Relaxed structures: MgCd2SSe2

In MgCd2SSe2, every Cd atom was replaced by Zn or Pb. Each began in the structure of MgCd2SSe2, and the atoms and the lattice relaxed within its symmetry.

MgPb2SSe2 (Cmc21), held on the lattice of MgCd2SSe2, relaxed in PBEsol:
{"group": "Cmc2_1", "cell": {"a": 12.631, "b": 7.272, "c": 6.842}, "sites": [["Mg", "4a", 0, 0.4998, 0.4492], ["Pb", "8b", 0.1598, 0.0002, 0.949], ["S", "4a", 0, 0.2017, 0.6992], ["Se", "8b", 0.1519, 0.3531, 0.1991]]}
